Crystal record: Li4Rh2CdPb (R3m)

This crystal was built from Li4Rh2ZnPb (R3m; itself made from Li2RhIn by substitution) by replacing Zn by Cd.

How was it computed?
We optimised the atoms and lattice with plane-wave PBEsol in VASP, keeping the symmetry. For comparison we relaxed it with the machine-learned potential MACE-MPA-0.

Computing times, on virtual CPUs of a shared server
Method | k-points | One run
PBEsol (VASP) | 11×11×11 | 3.4 min on 2 CPUs
MACE-MPA-0 | n/a | under 1 s on 1 CPU
One run is the wall time to compute the 8-atom cell from scratch, at fixed geometry with those k-points, plus any analysis of its bands, orbitals and charges, which differs between methods.

The density of states is a broadened average over interpolated bands, and can be 20% or more from the value at the Fermi level itself.

Where are the atoms?
data_Li4Rh2CdPb
_symmetry_space_group_name_H-M 'R3m'
_symmetry_Int_Tables_number 160
_cell_length_a 4.441
_cell_length_b 4.441
_cell_length_c 21.727
_cell_angle_alpha 90
_cell_angle_beta 90
_cell_angle_gamma 120
loop_
_atom_site_label
_atom_site_fract_x
_atom_site_fract_y
_atom_site_fract_z
Li1 0 0 0.2473
Li2 0 0 0.6238
Li3 0 0 0.7529
Li4 0 0 0.1261
Cd1 0 0 0.8752
Rh1 0 0 0.0006
Rh2 0 0 0.4992
Pb1 0 0 0.3747

What does the calculation predict?
Property | Method and value
Formation energy (eV/atom) | PBEsol gives −0.239, MACE-MPA-0 gives −0.272
Volume per atom (Å³) | PBEsol gives 15.46, MACE-MPA-0 gives 16.27
Bulk modulus (GPa) | MACE-MPA-0 gives 61
Density of states at E_F (states/eV per atom) | PBEsol gives 0.35

It has no band gap in PBEsol, and the states at the Fermi level are mainly Rh d.

What is known of its stability?
At 0 K, MACE-MPA-0 finds no imaginary vibration in a supercell of 64 atoms.